Relaxed structures: Cd3Hg2STe4

In Cd3Hg2STe4, every Hg atom was replaced by Mg or Zn. Each began in the structure of Cd3Hg2STe4, and the atoms and the lattice relaxed within its symmetry.

Cd3Hg2STe4 (R3m), relaxed in N12 (VASP):
{"group": "R3m", "cell": {"a": 4.532, "c": 55.456}, "sites": [["Cd", "3a", 0, 0, 0.2001], ["Cd", "3a", 0, 0, 0.3951], ["Cd", "3a", 0, 0, 0.6023], ["Hg", "3a", 0, 0, 0.0046], ["Hg", "3a", 0, 0, 0.7979], ["S", "3a", 0, 0, 0.0509], ["Te", "3a", 0, 0, 0.251], ["Te", "3a", 0, 0, 0.4462], ["Te", "3a", 0, 0, 0.653], ["Te", "3a", 0, 0, 0.8489]]}

Cd3Zn2STe4 (R3m), relaxed in PBEsol (our DFT code):
{"group": "R3m", "cell": {"a": 4.37, "c": 53.732}, "sites": [["Cd", "3a", 0, 0, 0.199], ["Cd", "3a", 0, 0, 0.3951], ["Cd", "3a", 0, 0, 0.6049], ["S", "3a", 0, 0, 0.049], ["Te", "3a", 0, 0, 0.2507], ["Te", "3a", 0, 0, 0.4474], ["Te", "3a", 0, 0, 0.6568], ["Te", "3a", 0, 0, 0.8449], ["Zn", "3a", 0, 0, 0.0059], ["Zn", "3a", 0, 0, 0.7962]]}

Cd3Zn2STe4 (R3m), relaxed in N12 (VASP):
{"group": "R3m", "cell": {"a": 4.388, "c": 53.89}, "sites": [["Cd", "3a", 0, 0, 0.3953], ["Cd", "3a", 0, 0, 0.6046], ["Cd", "3a", 0, 0, 0.801], ["S", "3a", 0, 0, 0.9513], ["Te", "3a", 0, 0, 0.1549], ["Te", "3a", 0, 0, 0.3434], ["Te", "3a", 0, 0, 0.5523], ["Te", "3a", 0, 0, 0.7493], ["Zn", "3a", 0, 0, 0.2036], ["Zn", "3a", 0, 0, 0.9943]]}
